Relaxed structures from a DFT study of interstitial Ta in Al2O3 (R-3c)

They can include metastable forms and reference structures, such as a clean host or a free molecule. Learned potentials proposed many of the starting structures, and made any amorphous part.

A periodic cell (Al32O48Ta, charge +3), relaxed in r2SCAN:
81
Lattice="-4.7595 -8.2436 0 -9.5189 0 0 -4.7595 -2.7479 -8.6638" pbc="T T T"
Al -14.285 -8.247 -8.428
Al -11.885 -4.095 -8.43
Al -7.165 -4.094 -8.429
Al -9.53 -8.225 -8.219
O -13.364 -9.598 -7.577
O -8.583 -9.594 -7.555
O -11.185 -8.357 -7.552
O -15.923 -8.332 -7.561
O -13.52 -6.741 -7.628
O -8.815 -6.725 -7.555
O -10.997 -5.472 -7.562
O -6.258 -5.513 -7.634
O -13.573 -4.177 -7.634
O -8.795 -4.218 -7.578
O -11.181 -2.62 -7.577
O -6.418 -2.63 -7.564
Al -11.88 -6.872 -6.751
Al -7.186 -6.872 -6.758
Al -9.525 -2.732 -6.758
Al -4.763 -2.691 -6.758
Al -14.301 -5.47 -6.656
Al -16.658 -9.611 -6.259
Al -11.919 -9.599 -6.259
Al -9.524 -5.47 -6.26
O -15.035 -9.756 -5.41
O -10.257 -9.698 -5.419
O -12.633 -8.096 -5.416
O -7.89 -8.129 -5.418
O -15.216 -6.956 -5.385
O -10.429 -6.862 -5.416
O -7.863 -5.609 -5.421
O -12.536 -5.547 -5.379
O -10.21 -3.992 -5.411
O -5.582 -3.946 -5.396
O -12.847 -2.738 -5.421
O -8.091 -2.695 -5.412
Al -14.257 -8.378 -4.574
Al -9.525 -8.229 -4.573
Al -7.289 -4.061 -4.577
Al -11.792 -4.005 -4.574
Ta -4.763 -5.48 -4.315
Al -7.261 -6.951 -4.083
Al -11.759 -6.901 -4.079
Al -9.523 -2.733 -4.081
Al -4.792 -2.582 -4.083
O -13.463 -7.029 -3.264
O -6.52 -5.41 -3.276
O -3.832 -3.992 -3.273
O -10.958 -8.267 -3.243
O -6.201 -8.218 -3.238
O -8.842 -6.966 -3.244
O -11.191 -5.352 -3.234
O -8.621 -4.099 -3.238
O -6.417 -2.865 -3.242
O -11.159 -2.829 -3.239
O -8.793 -1.265 -3.237
O -4.014 -1.203 -3.245
Al -9.53 -5.489 -2.394
Al -7.132 -1.362 -2.397
Al -2.39 -1.347 -2.397
Al -4.756 -5.484 -1.983
Al -14.286 -8.271 -1.898
Al -9.525 -8.227 -1.897
Al -11.864 -4.084 -1.898
Al -7.175 -4.086 -1.904
O -12.632 -8.328 -1.091
O -7.87 -8.339 -1.079
O -10.257 -6.74 -1.077
O -8.056 -5.486 -1.092
O -10.236 -4.232 -1.097
O -7.865 -2.603 -1.101
O -3.127 -2.625 -1.093
O -10.467 -1.365 -1.099
O -5.687 -1.362 -1.079
O -5.479 -6.785 -1.02
O -12.792 -5.444 -1.021
O -5.535 -4.214 -1.02
Al -9.52 -2.732 -0.426
Al -11.885 -6.865 -0.226
Al -7.166 -6.864 -0.226
Al -4.765 -2.71 -0.226

A periodic cell (Al32O48Ta, charge +1, atomic moments summing to 1.5 μB), relaxed in r2SCAN:
81
Lattice="-4.7595 -8.2436 0 -9.5189 0 0 -4.7595 -2.7479 -8.6638" pbc="T T T"
Al -9.525 -8.26 -8.432
Al -11.909 -4.11 -8.433
Al -7.122 -4.122 -8.432
Al -14.278 -8.246 -8.256
O -13.347 -9.625 -7.565
O -8.603 -9.616 -7.584
O -15.937 -8.362 -7.566
O -11.172 -8.366 -7.585
O -8.758 -6.761 -7.632
O -13.551 -6.749 -7.566
O -11 -5.525 -7.634
O -6.209 -5.495 -7.584
O -13.544 -4.231 -7.583
O -8.804 -4.206 -7.631
O -11.176 -2.63 -7.586
O -6.411 -2.644 -7.583
Al -11.92 -6.897 -6.734
Al -7.111 -6.877 -6.733
Al -9.53 -2.722 -6.733
Al -4.759 -2.75 -6.749
Al -9.528 -5.499 -6.609
Al -16.666 -9.618 -6.258
Al -11.896 -9.628 -6.256
Al -14.275 -5.492 -6.256
O -10.261 -9.767 -5.419
O -15.012 -9.686 -5.422
O -12.666 -8.164 -5.421
O -7.862 -8.129 -5.435
O -10.522 -7.055 -5.432
O -15.155 -6.892 -5.421
O -12.626 -5.62 -5.434
O -7.658 -5.592 -5.423
O -5.451 -4.006 -5.418
O -10.37 -3.851 -5.432
O -8.07 -2.75 -5.432
O -12.844 -2.72 -5.419
Al -9.493 -8.346 -4.576
Al -14.278 -8.247 -4.567
Al -11.999 -4.095 -4.575
Al -7.062 -4.053 -4.573
Ta -9.522 -5.5 -4.327
Al -11.974 -6.94 -4.09
Al -7.036 -6.901 -4.088
Al -4.759 -2.748 -4.096
Al -9.541 -2.649 -4.088
O -6.192 -8.276 -3.244
O -10.966 -8.245 -3.233
O -8.665 -7.153 -3.237
O -13.586 -6.988 -3.245
O -11.378 -5.403 -3.239
O -6.412 -5.375 -3.229
O -3.882 -4.103 -3.242
O -8.51 -3.934 -3.234
O -11.174 -2.866 -3.231
O -6.37 -2.83 -3.241
O -4.025 -1.312 -3.241
O -8.775 -1.227 -3.245
Al -4.763 -5.503 -2.407
Al -7.14 -1.367 -2.407
Al -2.372 -1.377 -2.406
Al -9.517 -5.494 -2.047
Al -9.507 -8.273 -1.931
Al -14.278 -8.244 -1.914
Al -11.929 -4.118 -1.931
Al -7.118 -4.098 -1.928
O -12.627 -8.351 -1.08
O -7.861 -8.365 -1.077
O -5.494 -6.764 -1.08
O -12.83 -5.499 -1.078
O -5.486 -4.245 -1.097
O -7.866 -2.629 -1.078
O -3.1 -2.633 -1.097
O -10.434 -1.379 -1.08
O -5.69 -1.37 -1.098
O -10.235 -6.79 -1.03
O -8.04 -5.469 -1.028
O -10.283 -4.23 -1.029
Al -4.759 -2.748 -0.404
Al -11.916 -6.873 -0.231
Al -7.129 -6.885 -0.231
Al -9.512 -2.734 -0.23

A periodic cell (Al32O48Ta, charge -1, atomic moments summing to 1.4 μB), relaxed in r2SCAN:
81
Lattice="-4.7595 -8.2436 0 -9.5189 0 0 -4.7595 -2.7479 -8.6638" pbc="T T T"
Al -11.9 -4.101 -8.411
Al -7.14 -4.142 -8.421
Al -14.25 -8.272 -8.247
Al -9.617 -8.195 -8.229
O -8.472 -6.655 -7.877
O -11.441 -8.513 -7.748
O -11.004 -5.524 -7.697
O -8.617 -9.606 -7.556
O -6.166 -5.469 -7.552
O -13.53 -4.222 -7.557
O -8.816 -4.245 -7.604
O -6.426 -2.696 -7.576
O -13.45 -9.723 -7.545
O -15.915 -8.372 -7.544
O -13.539 -6.751 -7.534
O -11.203 -2.642 -7.535
Al -11.852 -6.93 -6.73
Al -7.042 -6.865 -6.724
Al -9.494 -5.752 -6.695
Al -9.565 -2.821 -6.688
Al -4.776 -2.751 -6.727
O -10.051 -7.492 -6.523
Al -11.961 -9.672 -6.32
Al -16.644 -9.61 -6.22
Al -14.24 -5.479 -6.228
O -10.32 -9.775 -5.423
O -14.992 -9.662 -5.382
O -12.581 -8.151 -5.42
O -7.798 -8.115 -5.402
O -15.127 -6.874 -5.399
O -12.633 -5.583 -5.407
O -7.68 -5.61 -5.368
O -5.458 -3.998 -5.396
O -8.081 -2.776 -5.397
O -12.86 -2.696 -5.39
O -10.38 -3.819 -5.309
Al -9.636 -8.146 -4.902
Al -14.22 -8.216 -4.552
Al -12.022 -4.077 -4.528
Al -7.067 -4.071 -4.544
Ta -9.618 -5.596 -4.379
Al -7.058 -6.891 -4.051
Al -9.566 -2.652 -4.057
Al -4.778 -2.661 -4.074
Al -11.846 -6.914 -4.013
O -4.037 -1.209 -3.268
O -6.174 -8.246 -3.225
O -13.537 -6.978 -3.237
O -6.387 -5.358 -3.201
O -3.907 -4.053 -3.211
O -8.57 -4.013 -3.197
O -11.189 -2.81 -3.195
O -6.4 -2.842 -3.215
O -8.784 -1.237 -3.222
O -11.057 -8.29 -3.111
O -11.346 -5.292 -3.144
O -8.581 -6.932 -3.021
Al -7.168 -1.393 -2.357
Al -2.398 -1.332 -2.419
Al -4.741 -5.503 -2.343
Al -9.536 -5.485 -2.061
Al -9.544 -8.24 -2.014
Al -14.277 -8.24 -1.898
Al -11.934 -4.081 -1.879
Al -7.13 -4.122 -1.899
O -7.892 -8.383 -1.078
O -5.503 -6.778 -1.092
O -12.829 -5.51 -1.094
O -7.884 -2.634 -1.071
O -3.099 -2.563 -1.148
O -10.43 -1.369 -1.057
O -5.69 -1.356 -1.083
O -12.657 -8.359 -1.02
O -10.27 -6.776 -1.019
O -8.092 -5.445 -1.004
O -10.288 -4.208 -0.993
O -5.5 -4.246 -1.046
Al -4.735 -2.717 -0.424
Al -7.165 -6.929 -0.316
Al -11.945 -6.851 -0.212
Al -9.512 -2.727 -0.196

A periodic cell (Al32O48Ta, charge -3), relaxed in r2SCAN:
81
Lattice="-4.7595 -8.2436 0 -9.5189 0 0 -4.7595 -2.7479 -8.6638" pbc="T T T"
Al -11.901 -4.061 -8.459
Al -7.122 -4.133 -8.447
Al -14.247 -8.269 -8.278
Al -9.587 -8.236 -8.328
O -11.055 -5.571 -7.803
O -8.752 -6.677 -7.661
O -8.786 -4.194 -7.692
O -11.232 -2.542 -7.666
O -11.226 -8.388 -7.612
O -15.946 -8.326 -7.601
O -13.565 -6.761 -7.602
O -6.223 -5.483 -7.569
O -13.564 -4.194 -7.647
O -6.414 -2.656 -7.573
O -13.32 -9.626 -7.511
O -8.654 -9.597 -7.529
Al -9.549 -2.731 -6.751
Al -11.958 -6.888 -6.668
Al -7.163 -6.866 -6.733
Al -9.661 -5.461 -6.678
Al -4.759 -2.747 -6.741
Al -16.67 -9.627 -6.306
Al -14.342 -5.5 -6.3
Al -11.903 -9.634 -6.238
O -10.534 -4.024 -5.97
O -10.32 -6.99 -5.81
O -12.747 -5.582 -5.627
O -8.063 -2.778 -5.452
O -15.015 -9.749 -5.43
O -10.244 -9.731 -5.418
O -12.618 -8.171 -5.444
O -7.857 -8.131 -5.44
O -15.154 -6.924 -5.442
O -7.679 -5.618 -5.391
O -5.461 -3.995 -5.44
O -12.821 -2.745 -5.418
Al -11.898 -4.255 -4.755
Al -14.196 -8.264 -4.577
Al -9.562 -8.185 -4.619
Al -7.065 -4.055 -4.565
Ta -9.662 -5.376 -4.35
Al -7.028 -6.876 -4.095
Al -4.671 -2.737 -4.099
Al -9.589 -2.812 -3.948
Al -11.75 -6.67 -3.639
O -6.16 -8.236 -3.253
O -6.295 -2.815 -3.277
O -8.765 -1.26 -3.262
O -10.928 -8.312 -3.227
O -8.626 -7.066 -3.216
O -13.558 -6.971 -3.229
O -6.344 -5.394 -3.244
O -3.818 -4.146 -3.239
O -8.343 -3.981 -3.229
O -3.998 -1.261 -3.249
O -11.181 -2.671 -3.138
Al -7.121 -1.404 -2.437
Al -2.371 -1.294 -2.386
Al -4.762 -5.481 -2.332
O -11.501 -5.972 -2.054
Al -11.824 -4.116 -2.057
Al -9.695 -5.614 -2.049
Al -9.467 -8.292 -1.941
Al -14.272 -8.228 -1.93
Al -7.156 -4.141 -1.917
O -7.817 -8.374 -1.086
O -12.623 -8.329 -1.114
O -5.55 -6.797 -1.079
O -5.574 -4.215 -1.123
O -7.883 -2.601 -1.133
O -3.088 -2.629 -1.117
O -5.672 -1.381 -1.123
O -8.06 -5.481 -1.041
O -10.245 -4.198 -0.98
O -10.412 -1.345 -1.047
O -3.589 -5.368 -0.883
O -9.974 -6.947 -0.822
Al -11.899 -6.743 -0.411
Al -4.749 -2.783 -0.44
Al -7.154 -6.88 -0.226
Al -9.488 -2.728 -0.245

A periodic cell (Al32O48Ta, charge +5), relaxed in r2SCAN:
81
Lattice="-4.7595 -8.2436 0 -9.5189 0 0 -4.7595 -2.7479 -8.6638" pbc="T T T"
Al -9.513 -8.276 -8.448
Al -11.929 -4.114 -8.447
Al -7.115 -4.103 -8.447
Al -14.278 -8.246 -8.14
O -8.723 -6.769 -7.699
O -11.022 -5.552 -7.698
O -8.816 -4.172 -7.697
O -8.597 -9.608 -7.572
O -11.136 -8.348 -7.552
O -6.24 -5.472 -7.552
O -13.541 -4.241 -7.572
O -11.179 -2.67 -7.553
O -6.42 -2.641 -7.572
O -13.322 -9.612 -7.518
O -15.939 -8.389 -7.518
O -13.574 -6.733 -7.518
Al -11.932 -6.89 -6.789
Al -7.109 -6.889 -6.79
Al -9.523 -5.5 -6.8
Al -9.518 -2.714 -6.789
Al -4.758 -2.75 -6.777
Al -16.675 -9.61 -6.257
Al -11.896 -9.639 -6.257
Al -14.262 -5.486 -6.256
O -10.297 -6.854 -5.486
O -7.95 -5.496 -5.486
O -10.306 -4.146 -5.485
O -15.008 -9.758 -5.412
O -10.285 -9.789 -5.412
O -12.603 -8.124 -5.413
O -7.879 -8.07 -5.37
O -15.221 -6.857 -5.412
O -12.565 -5.632 -5.37
O -5.418 -4.016 -5.412
O -8.111 -2.793 -5.371
O -12.851 -2.686 -5.413
Al -9.513 -8.425 -4.613
Al -14.277 -8.245 -4.588
Al -12.057 -4.038 -4.614
Al -6.983 -4.027 -4.613
Ta -9.513 -5.495 -4.332
Al -6.979 -6.957 -4.05
Al -4.757 -2.749 -4.075
Al -12.052 -6.967 -4.049
Al -9.524 -2.568 -4.049
O -6.186 -8.308 -3.251
O -10.926 -8.203 -3.292
O -13.619 -6.977 -3.251
O -6.472 -5.362 -3.292
O -3.815 -4.139 -3.251
O -11.157 -2.925 -3.293
O -6.432 -2.87 -3.251
O -8.752 -1.205 -3.251
O -4.029 -1.237 -3.25
O -8.732 -6.851 -3.178
O -11.084 -5.5 -3.177
O -8.739 -4.138 -3.177
Al -4.775 -5.508 -2.406
Al -7.141 -1.356 -2.407
Al -2.361 -1.384 -2.407
Al -9.519 -8.282 -1.873
Al -14.278 -8.245 -1.886
Al -9.522 -5.499 -1.864
Al -11.93 -4.104 -1.874
Al -7.108 -4.106 -1.873
O -12.617 -8.354 -1.091
O -7.858 -8.326 -1.109
O -5.498 -6.754 -1.091
O -12.797 -5.523 -1.111
O -5.465 -4.261 -1.146
O -7.902 -2.647 -1.111
O -3.098 -2.605 -1.145
O -10.442 -1.386 -1.092
O -5.716 -1.383 -1.145
O -10.224 -6.825 -0.964
O -8.02 -5.444 -0.966
O -10.317 -4.226 -0.965
Al -4.759 -2.75 -0.523
Al -11.924 -6.892 -0.214
Al -7.11 -6.881 -0.216
Al -9.526 -2.719 -0.216

A periodic cell (Al32O48Ta, charge -2, atomic moments summing to 0.7 μB), relaxed in r2SCAN:
81
Lattice="-4.7595 -8.2436 0 -9.5189 0 0 -4.7595 -2.7479 -8.6638" pbc="T T T"
Al -11.9 -4.103 -8.411
Al -7.144 -4.145 -8.415
Al -9.623 -8.216 -8.286
Al -14.229 -8.27 -8.235
O -8.441 -6.64 -7.883
O -11.48 -8.538 -7.749
O -11 -5.516 -7.7
O -8.609 -9.615 -7.572
O -15.901 -8.375 -7.559
O -8.813 -4.255 -7.591
O -13.534 -4.215 -7.562
O -6.423 -2.706 -7.572
O -13.466 -9.745 -7.542
O -13.536 -6.74 -7.523
O -6.161 -5.466 -7.549
O -11.198 -2.65 -7.535
Al -11.831 -6.9 -6.674
Al -7.037 -6.874 -6.723
Al -9.496 -5.795 -6.667
Al -9.561 -2.844 -6.677
Al -4.774 -2.744 -6.726
O -10.04 -7.528 -6.643
Al -11.963 -9.67 -6.326
Al -16.621 -9.635 -6.237
Al -14.269 -5.469 -6.228
O -14.986 -9.68 -5.379
O -10.303 -9.748 -5.433
O -12.602 -8.165 -5.421
O -7.746 -8.149 -5.442
O -15.13 -6.879 -5.4
O -7.659 -5.605 -5.366
O -12.708 -5.55 -5.396
O -5.47 -3.974 -5.398
O -8.075 -2.78 -5.392
O -12.853 -2.698 -5.391
O -10.374 -3.836 -5.31
Al -9.579 -8.072 -5.034
Al -14.231 -8.223 -4.552
Al -12.022 -4.099 -4.529
Al -7.071 -4.078 -4.536
Ta -9.634 -5.655 -4.356
Al -7.096 -6.895 -4.052
Al -9.567 -2.683 -4.053
Al -4.777 -2.629 -4.076
Al -11.834 -6.913 -4.029
O -6.183 -8.248 -3.228
O -13.547 -6.986 -3.239
O -6.378 -5.352 -3.201
O -8.555 -4.029 -3.194
O -3.92 -4.032 -3.206
O -11.188 -2.814 -3.192
O -6.4 -2.827 -3.215
O -8.795 -1.25 -3.217
O -4.024 -1.209 -3.247
O -11.099 -8.26 -3.061
O -11.392 -5.298 -3.136
O -8.525 -6.888 -2.911
Al -4.737 -5.497 -2.369
Al -7.173 -1.385 -2.352
Al -2.399 -1.336 -2.412
Al -9.521 -5.474 -2.053
Al -9.549 -8.224 -2.049
Al -14.28 -8.239 -1.904
Al -11.938 -4.081 -1.882
Al -7.124 -4.115 -1.897
O -7.893 -8.4 -1.059
O -5.513 -6.774 -1.095
O -12.846 -5.513 -1.091
O -7.884 -2.629 -1.071
O -3.096 -2.566 -1.144
O -10.429 -1.368 -1.056
O -5.687 -1.352 -1.079
O -12.671 -8.358 -1.007
O -10.265 -6.765 -1.01
O -8.093 -5.408 -0.971
O -10.292 -4.194 -0.998
O -5.496 -4.241 -1.044
Al -4.731 -2.707 -0.399
Al -7.184 -6.932 -0.325
Al -11.935 -6.849 -0.22
Al -9.509 -2.727 -0.19

A periodic cell (Al32O48Ta, atomic moments summing to 0.7 μB), relaxed in r2SCAN:
81
Lattice="-4.7595 -8.2436 0 -9.5189 0 0 -4.7595 -2.7479 -8.6638" pbc="T T T"
Al -7.098 -4.11 -8.461
Al -9.532 -8.243 -8.421
Al -11.902 -4.112 -8.423
Al -14.294 -8.212 -8.259
O -8.804 -4.121 -7.758
O -13.321 -9.569 -7.583
O -8.61 -9.598 -7.557
O -11.164 -8.336 -7.57
O -8.781 -6.719 -7.642
O -10.983 -5.499 -7.6
O -6.182 -5.49 -7.629
O -13.536 -4.229 -7.586
O -11.195 -2.61 -7.574
O -6.392 -2.63 -7.601
O -15.956 -8.323 -7.535
O -13.532 -6.739 -7.549
Al -9.498 -2.645 -6.794
Al -11.882 -6.86 -6.677
Al -7.141 -6.812 -6.719
Al -4.752 -2.749 -6.743
Al -9.443 -5.331 -6.626
Al -11.866 -9.564 -6.255
Al -14.273 -5.489 -6.255
Al -16.676 -9.58 -6.236
O -7.755 -5.339 -5.688
O -10.198 -3.785 -5.554
O -8.026 -2.65 -5.471
O -10.23 -9.782 -5.422
O -15.025 -9.635 -5.425
O -12.717 -8.143 -5.413
O -7.907 -8.08 -5.395
O -15.246 -6.821 -5.403
O -12.632 -5.619 -5.41
O -5.427 -4.002 -5.424
O -12.791 -2.743 -5.418
O -10.58 -7.117 -5.316
Al -11.836 -4.133 -4.655
Al -14.341 -8.187 -4.565
Al -7.073 -4.003 -4.629
Al -9.538 -8.369 -4.518
Ta -9.516 -5.488 -4.335
Al -4.697 -2.809 -4.097
Al -9.499 -2.627 -4.145
Al -11.966 -6.991 -4.034
Al -7.201 -6.862 -4.01
O -6.407 -5.376 -3.254
O -3.791 -4.175 -3.261
O -8.456 -3.876 -3.345
O -11.131 -2.915 -3.269
O -6.32 -2.852 -3.25
O -11.011 -8.344 -3.193
O -6.247 -8.252 -3.245
O -13.611 -6.993 -3.239
O -4.012 -1.36 -3.238
O -8.807 -1.213 -3.241
O -8.84 -7.21 -3.112
O -11.283 -5.661 -2.97
Al -4.765 -5.506 -2.408
Al -7.171 -1.43 -2.408
Al -2.361 -1.416 -2.427
Al -9.595 -5.662 -2.036
Al -7.155 -4.134 -1.985
Al -9.539 -8.35 -1.87
Al -14.286 -8.246 -1.92
Al -11.896 -4.184 -1.944
O -12.645 -8.365 -1.062
O -7.843 -8.385 -1.09
O -5.502 -6.766 -1.078
O -8.054 -5.496 -1.062
O -5.505 -4.255 -1.114
O -7.874 -2.659 -1.093
O -3.081 -2.672 -1.128
O -10.428 -1.397 -1.106
O -5.716 -1.426 -1.08
O -12.857 -5.505 -1.034
O -10.257 -4.275 -1.02
O -10.232 -6.874 -0.904
Al -4.743 -2.783 -0.403
Al -11.939 -6.885 -0.203
Al -7.136 -6.883 -0.24
Al -9.505 -2.752 -0.241

A periodic cell (Al32O48Ta, charge +2, atomic moments summing to 0.8 μB), relaxed in r2SCAN:
81
Lattice="-4.7595 -8.2436 0 -9.5189 0 0 -4.7595 -2.7479 -8.6638" pbc="T T T"
Al -9.522 -8.262 -8.433
Al -11.915 -4.109 -8.434
Al -7.117 -4.117 -8.434
Al -14.278 -8.242 -8.239
O -13.342 -9.617 -7.56
O -8.601 -9.615 -7.583
O -15.937 -8.367 -7.562
O -11.164 -8.356 -7.575
O -8.756 -6.758 -7.635
O -13.553 -6.746 -7.561
O -11.001 -5.523 -7.638
O -6.217 -5.496 -7.576
O -13.545 -4.234 -7.58
O -8.801 -4.19 -7.638
O -11.176 -2.637 -7.578
O -6.411 -2.64 -7.581
Al -4.759 -2.749 -6.754
Al -11.919 -6.89 -6.744
Al -7.111 -6.886 -6.741
Al -9.527 -2.713 -6.743
Al -9.521 -5.477 -6.648
Al -16.669 -9.62 -6.259
Al -11.894 -9.627 -6.259
Al -14.271 -5.492 -6.259
O -10.266 -9.768 -5.414
O -15.007 -9.694 -5.422
O -12.643 -8.149 -5.416
O -7.865 -8.131 -5.428
O -10.467 -7.007 -5.408
O -15.165 -6.888 -5.419
O -12.614 -5.623 -5.428
O -7.72 -5.604 -5.404
O -5.454 -4.012 -5.418
O -10.366 -3.894 -5.417
O -8.076 -2.754 -5.431
O -12.85 -2.717 -5.418
Al -9.491 -8.375 -4.566
Al -14.271 -8.242 -4.571
Al -12.02 -4.081 -4.578
Al -7.051 -4.043 -4.583
Ta -9.517 -5.496 -4.336
Al -11.986 -6.95 -4.08
Al -7.018 -6.914 -4.085
Al -4.766 -2.753 -4.092
Al -9.545 -2.62 -4.098
O -8.672 -7.102 -3.251
O -11.316 -5.39 -3.26
O -8.57 -3.987 -3.258
O -6.187 -8.278 -3.246
O -10.961 -8.241 -3.233
O -13.583 -6.982 -3.245
O -6.424 -5.372 -3.235
O -3.872 -4.107 -3.244
O -11.172 -2.864 -3.236
O -6.394 -2.845 -3.247
O -4.03 -1.301 -3.241
O -8.771 -1.226 -3.25
Al -4.766 -5.502 -2.404
Al -7.143 -1.368 -2.404
Al -2.368 -1.375 -2.405
Al -9.519 -5.518 -2.005
Al -9.51 -8.281 -1.921
Al -14.278 -8.246 -1.91
Al -11.927 -4.109 -1.922
Al -7.12 -4.105 -1.92
O -12.626 -8.355 -1.082
O -7.861 -8.358 -1.086
O -5.492 -6.761 -1.083
O -12.821 -5.499 -1.087
O -5.485 -4.249 -1.102
O -7.874 -2.638 -1.088
O -3.1 -2.628 -1.101
O -10.437 -1.38 -1.081
O -5.695 -1.378 -1.103
O -10.238 -6.808 -1.023
O -8.035 -5.471 -1.023
O -10.284 -4.236 -1.025
Al -4.759 -2.753 -0.421
Al -11.921 -6.878 -0.229
Al -7.122 -6.886 -0.229
Al -9.515 -2.732 -0.23

A periodic cell (Al32O48Ta, charge +4, atomic moments summing to 0.8 μB), relaxed in r2SCAN:
81
Lattice="-4.7595 -8.2436 0 -9.5189 0 0 -4.7595 -2.7479 -8.6638" pbc="T T T"
Al -9.515 -8.271 -8.442
Al -11.922 -4.114 -8.442
Al -7.118 -4.107 -8.442
Al -14.278 -8.245 -8.188
O -8.737 -6.763 -7.672
O -11.009 -5.542 -7.672
O -8.812 -4.185 -7.671
O -8.597 -9.611 -7.574
O -11.147 -8.351 -7.562
O -6.233 -5.48 -7.562
O -13.541 -4.239 -7.574
O -11.177 -2.659 -7.563
O -6.418 -2.641 -7.575
O -13.33 -9.614 -7.534
O -15.938 -8.381 -7.534
O -13.568 -6.739 -7.533
Al -11.928 -6.891 -6.776
Al -7.109 -6.886 -6.775
Al -9.521 -2.716 -6.776
Al -4.759 -2.75 -6.768
Al -9.52 -5.497 -6.726
Al -16.673 -9.611 -6.259
Al -11.897 -9.635 -6.259
Al -14.265 -5.488 -6.259
O -10.363 -6.911 -5.454
O -7.87 -5.524 -5.452
O -10.323 -4.061 -5.454
O -10.279 -9.781 -5.413
O -15.008 -9.74 -5.414
O -12.62 -8.132 -5.414
O -7.872 -8.089 -5.39
O -15.207 -6.866 -5.414
O -12.586 -5.63 -5.39
O -5.43 -4.016 -5.412
O -8.098 -2.775 -5.39
O -12.847 -2.697 -5.413
Al -9.509 -8.407 -4.599
Al -14.278 -8.245 -4.584
Al -12.044 -4.052 -4.6
Al -7.004 -4.033 -4.599
Ta -9.518 -5.497 -4.332
Al -12.032 -6.962 -4.064
Al -6.993 -6.943 -4.064
Al -4.758 -2.749 -4.08
Al -9.528 -2.587 -4.064
O -10.939 -8.22 -3.273
O -13.607 -6.979 -3.251
O -6.451 -5.365 -3.273
O -11.165 -2.906 -3.273
O -8.758 -1.213 -3.25
O -6.19 -8.298 -3.25
O -8.715 -6.935 -3.21
O -11.166 -5.472 -3.21
O -8.674 -4.082 -3.21
O -3.83 -4.129 -3.249
O -6.417 -2.862 -3.249
O -4.03 -1.254 -3.249
Al -4.772 -5.507 -2.404
Al -7.14 -1.36 -2.404
Al -2.365 -1.383 -2.404
Al -9.517 -8.279 -1.887
Al -14.278 -8.245 -1.895
Al -9.519 -5.499 -1.936
Al -11.928 -4.109 -1.888
Al -7.111 -4.104 -1.887
O -12.62 -8.354 -1.088
O -7.861 -8.336 -1.1
O -5.496 -6.756 -1.089
O -12.805 -5.514 -1.101
O -5.47 -4.256 -1.13
O -7.891 -2.644 -1.101
O -3.099 -2.614 -1.13
O -10.441 -1.384 -1.089
O -5.707 -1.381 -1.129
O -10.226 -6.811 -0.991
O -8.029 -5.453 -0.992
O -10.301 -4.231 -0.991
Al -4.759 -2.75 -0.475
Al -11.92 -6.887 -0.221
Al -7.115 -6.881 -0.221
Al -9.523 -2.724 -0.221

A periodic cell (Al32O48Ta, charge +5), relaxed in r2SCAN:
81
Lattice="-4.7595 -8.2436 0 -9.5189 0 0 -4.7595 -2.7479 -8.6638" pbc="T T T"
Al -9.527 -2.756 -8.62
Al -14.275 -8.18 -8.397
Al -9.525 -8.249 -8.417
Al -11.972 -4.152 -8.393
Al -7.091 -4.172 -8.394
O -13.466 -9.703 -7.577
O -8.585 -9.645 -7.591
O -15.942 -8.354 -7.639
O -11.202 -8.364 -7.593
O -8.788 -6.736 -7.594
O -10.99 -5.509 -7.638
O -8.814 -4.111 -7.577
O -11.06 -2.69 -7.577
O -6.41 -2.642 -7.637
O -13.566 -6.762 -7.539
O -6.216 -5.494 -7.539
O -13.554 -4.248 -7.538
Al -11.93 -6.863 -6.724
Al -7.122 -6.863 -6.726
Al -4.768 -2.782 -6.725
Al -16.793 -9.548 -6.264
Al -11.779 -9.549 -6.268
Al -9.525 -5.645 -6.268
Al -14.286 -5.502 -6.117
Ta -9.53 -2.751 -6.03
O -10.19 -9.747 -5.457
O -7.9 -8.074 -5.457
O -10.491 -6.923 -5.458
O -15.194 -9.554 -5.356
O -12.673 -8.176 -5.426
O -15.221 -6.869 -5.374
O -12.632 -5.628 -5.374
O -7.888 -5.565 -5.427
O -10.326 -4.263 -5.357
O -5.486 -4.007 -5.375
O -12.778 -2.766 -5.426
O -7.821 -2.69 -5.361
Al -9.528 -8.248 -4.718
Al -14.282 -8.206 -4.489
Al -7.113 -4.152 -4.492
Al -11.948 -4.145 -4.489
Al -11.915 -6.867 -4.096
Al -7.133 -6.871 -4.095
Al -4.77 -2.766 -4.095
O -10.991 -8.268 -3.317
O -8.81 -6.969 -3.316
O -4.02 -1.262 -3.316
O -6.253 -8.229 -3.175
O -13.544 -6.992 -3.225
O -11.18 -5.423 -3.178
O -6.428 -5.396 -3.226
O -8.588 -4.132 -3.185
O -3.848 -4.115 -3.222
O -11.191 -2.877 -3.183
O -6.387 -2.848 -3.177
O -8.803 -1.246 -3.184
Al -9.525 -2.75 -2.551
Al -9.506 -5.537 -2.445
Al -4.768 -5.503 -2.421
Al -2.43 -1.379 -2.443
Al -7.125 -1.342 -2.442
Al -9.528 -8.245 -2.27
Al -14.261 -8.195 -1.893
Al -7.114 -4.179 -1.897
Al -11.963 -4.127 -1.895
O -5.465 -6.757 -1.071
O -12.85 -5.475 -1.074
O -5.506 -4.271 -1.073
O -10.214 -4.147 -1.138
O -7.981 -2.657 -1.146
O -10.385 -1.463 -1.139
O -12.592 -8.378 -1.044
O -7.999 -8.319 -1.042
O -10.232 -6.896 -1.04
O -8.104 -5.532 -1.046
O -3.125 -2.596 -1.042
O -5.593 -1.296 -1.043
Al -11.978 -6.817 -0.274
Al -7.062 -6.842 -0.271
Al -4.783 -2.844 -0.272
Al -9.524 -2.754 -0.018
